Relaxed structures: Cu2CdSnS4

In Cu2CdSnS4, every Cu atom was replaced by Li, Ag or Au. Each began in the structure of Cu2CdSnS4, and the atoms and the lattice relaxed within its symmetry.

Cu2CdSnS4 (I-42m), relaxed in PBEsol+D3 (SIESTA):
{"group": "I-42m", "cell": {"a": 5.525, "c": 10.76}, "sites": [["Cd", "2a", 0, 0, 0], ["Cu", "4d", 0, 0.5, 0.25], ["S", "8i", 0.2452, 0.2452, 0.3583], ["Sn", "2b", 0, 0, 0.5]]}

Li2CdSnS4 (I-42m), relaxed in PBEsol+D3 (SIESTA):
{"group": "I-42m", "cell": {"a": 5.62, "c": 10.982}, "sites": [["Cd", "2a", 0, 0, 0], ["Li", "4d", 0, 0.5, 0.25], ["S", "8i", 0.242, 0.242, 0.366], ["Sn", "2b", 0, 0, 0.5]]}

Ag2CdSnS4 (I-42m), relaxed in PBEsol+D3 (SIESTA):
{"group": "I-42m", "cell": {"a": 5.668, "c": 11.644}, "sites": [["Ag", "4d", 0, 0.5, 0.25], ["Cd", "2a", 0, 0, 0], ["S", "8i", 0.2435, 0.2435, 0.375], ["Sn", "2b", 0, 0, 0.5]]}

Au2CdSnS4 (I-42m), unstable to distortion according to a learned potential, relaxed in PBEsol+D3 (SIESTA):
{"group": "I-42m", "cell": {"a": 5.725, "c": 11.31}, "sites": [["Au", "4d", 0, 0.5, 0.25], ["Cd", "2a", 0, 0, 0], ["S", "8i", 0.2448, 0.2448, 0.3724], ["Sn", "2b", 0, 0, 0.5]]}
